Relaxed structures: SnHgS2

In SnHgS2, every Sn atom was replaced by Ge or Pb. Each began in the structure of SnHgS2, and the atoms and the lattice relaxed within its symmetry.

GeHgS2 (P-3m1), unstable to distortion according to a learned potential, relaxed in PBEsol (VASP):
{"group": "P-3m1", "cell": {"a": 3.38, "c": 8.777}, "sites": [["Ge", "1b", 0, 0, 0.5], ["Hg", "1a", 0, 0, 0], ["S", "2d", "1/3", "2/3", 0.3404]]}

PbHgS2 (P-3m1), unstable to distortion according to a learned potential, relaxed in PBEsol (VASP):
{"group": "P-3m1", "cell": {"a": 3.976, "c": 6.803}, "sites": [["Hg", "1a", 0, 0, 0], ["Pb", "1b", 0, 0, 0.5], ["S", "2d", "1/3", "2/3", 0.2269]]}

GeHgS2 (P-3m1), held on the lattice of SnHgS2, relaxed in r2SCAN (VASP):
{"group": "P-3m1", "cell": {"a": 3.657, "c": 9.21}, "sites": [["Ge", "1b", 0, 0, 0.5], ["Hg", "1a", 0, 0, 0], ["S", "2d", "1/3", "2/3", 0.3561]]}

GeHgS2 (P-3m1), held on the lattice of SnHgS2, relaxed in PBEsol (VASP):
{"group": "P-3m1", "cell": {"a": 3.624, "c": 8.835}, "sites": [["Ge", "1b", 0, 0, 0.5], ["Hg", "1a", 0, 0, 0], ["S", "2d", "1/3", "2/3", 0.3489]]}
